VPtSe2Te2 (P-3m1)

This crystal was derived from TaPtSe2Te2 (P-3m1; itself made from PtSe2 by substitution) by replacing Ta by V.

We optimised the atoms and lattice with plane-wave r2SCAN+rVV10 in our DFT code, keeping the symmetry. We then ran the hybrid HSE06 (our DFT code) on the result. For comparison we relaxed it with rVV10 (our DFT code).

Computing times, on virtual CPUs of a shared AMD EPYC server
Method | k-points | One run
r2SCAN+rVV10 (our DFT code) | 11×11×3 | 78 s on 1 CPU
rVV10 (our DFT code) | 11×11×3 | 53 s on 1 CPU
r2SCAN+rVV10 (VASP, second run) | 11×11×3 | not given
HLE17 (VASP) | 11×11×3 | not given
HSE06 (our DFT code) | 10×10×3 | 48 s on 12 CPUs
PBEsol+DMFT (w2dynamics) | 10×10×4 | not given
One run is the wall time to compute the 6-atom cell from scratch, at fixed geometry with those k-points, plus any analysis of its bands, orbitals and charges, which differs between methods. DMFT's k-points and times are for primitive cells, which can have fewer atoms, and one run covers its bands and all the iterations of its loop.

A machine-learned potential finds that this structure, once disturbed, distorts and gains at least 9 meV per atom. r2SCAN+rVV10: This metal's shear constants change too much with the k-mesh or smearing to give. r2SCAN+rVV10 tends to overstate a metal's moments. HSE06 tends to make a metal's bands too wide and its moments too large, so a GGA is often nearer to measurement. The density of states is a broadened average over interpolated bands, and can be 20% or more from the value at the Fermi level itself. Bulk VPtSe2Te2 was computed with parallel spins. At its relaxed geometry under rVV10, the lower of two antiparallel starts ends within 15 meV per magnetic atom, so the true order is left open.

data_VPtSe2Te2
_symmetry_space_group_name_H-M 'P-3m1'
_symmetry_Int_Tables_number 164
_cell_length_a 3.734
_cell_length_b 3.734
_cell_length_c 11.612
_cell_angle_alpha 90
_cell_angle_beta 90
_cell_angle_gamma 120
loop_
_atom_site_label
_atom_site_fract_x
_atom_site_fract_y
_atom_site_fract_z
Se1 0.6667 0.3333 0.3883
Te1 0.3333 0.6667 0.1419
V1 0 0 0
Pt1 0 0 0.5

At 0 K, rVV10 finds no imaginary vibration at the zone centre.

Property | r2SCAN+rVV10 | HSE06 | rVV10
Formation energy (eV/atom) | −0.439 | n/a | −0.295
Spin moment per atom (μB) | 0.22 | 0.26 | 0.22
Volume per atom (Å³) | 23.36 | n/a | 24.28
Bulk modulus (GPa) | 44 | n/a | 46
Density of states at E_F (states/eV per atom) | 0.46 | 0.22 | 0.56
Shear modulus (GPa) | n/a | n/a | 19

It has no band gap in r2SCAN+rVV10, and the states at the Fermi level are mainly V d and Te p. It has none in HSE06 either. Dynamical mean-field theory (PBEsol+DMFT in w2dynamics; U = 4.9 eV and J = 0.64 eV on V d; a static U of 3 eV on Se p and 2 eV on Te p) describes the paramagnet at 600 K. Such results depend on U and J, and some true Mott insulators stay metals. The paramagnet is a metal whose quasiparticles are damped, so its mass enhancement is rough. It has a mass enhancement of 2.1 and unscreened d moments of up to 1.3 μB.